Relaxed structures: TiWCr2C2

A uniaxial stress strained TiWCr2C2 along [110]. Positive strain is tensile. The atoms and the rest of the lattice relaxed, so that the only stress is the imposed one.

TiWCr2C2 (P4mm), -1.5% uniaxial strain along [110], relaxed in PBEsol (VASP):
{"group": "Cmm2", "cell": {"a": 4.208, "b": 4.279, "c": 7.036}, "sites": [["C", "2a", 0, 0, 0.8513], ["C", "2b", 0, 0.5, 0.1498], ["Cr", "2a", 0, 0, 0.5754], ["Cr", "2b", 0, 0.5, 0.422], ["Ti", "2a", 0, 0, 0.1506], ["W", "2b", 0, 0.5, 0.8508]]}

TiWCr2C2 (P4mm), -0.75% uniaxial strain along [110], relaxed in PBEsol (VASP):
{"group": "Cmm2", "cell": {"a": 4.24, "b": 4.275, "c": 7.02}, "sites": [["C", "2a", 0, 0, 0.8512], ["C", "2b", 0, 0.5, 0.15], ["Cr", "2a", 0, 0, 0.5752], ["Cr", "2b", 0, 0.5, 0.4223], ["Ti", "2a", 0, 0, 0.1507], ["W", "2b", 0, 0.5, 0.8507]]}

TiWCr2C2 (P4mm), +0.75% uniaxial strain along [110], relaxed in PBEsol (VASP):
{"group": "Cmm2", "cell": {"a": 4.269, "b": 4.304, "c": 6.991}, "sites": [["C", "2a", 0, 0, 0.149], ["C", "2b", 0, 0.5, 0.8498], ["Cr", "2a", 0, 0, 0.4253], ["Cr", "2b", 0, 0.5, 0.5773], ["Ti", "2a", 0, 0, 0.8492], ["W", "2b", 0, 0.5, 0.1495]]}

TiWCr2C2 (P4mm), +1.5% uniaxial strain along [110], relaxed in PBEsol (VASP):
{"group": "Cmm2", "cell": {"a": 4.265, "b": 4.336, "c": 6.979}, "sites": [["C", "2a", 0, 0, 0.149], ["C", "2b", 0, 0.5, 0.8498], ["Cr", "2a", 0, 0, 0.4254], ["Cr", "2b", 0, 0.5, 0.5771], ["Ti", "2a", 0, 0, 0.8491], ["W", "2b", 0, 0.5, 0.1495]]}

TiWCr2C2 (P4mm), +1.5% uniaxial strain along [110], other dimensions held, relaxed in PBEsol (VASP):
{"group": "Cmm2", "cell": {"a": 4.272, "b": 4.336, "c": 7.005}, "sites": [["C", "2a", 0, 0, 0.1492], ["C", "2b", 0, 0.5, 0.8498], ["Cr", "2a", 0, 0, 0.4251], ["Cr", "2b", 0, 0.5, 0.5774], ["Ti", "2a", 0, 0, 0.8495], ["W", "2b", 0, 0.5, 0.149]]}
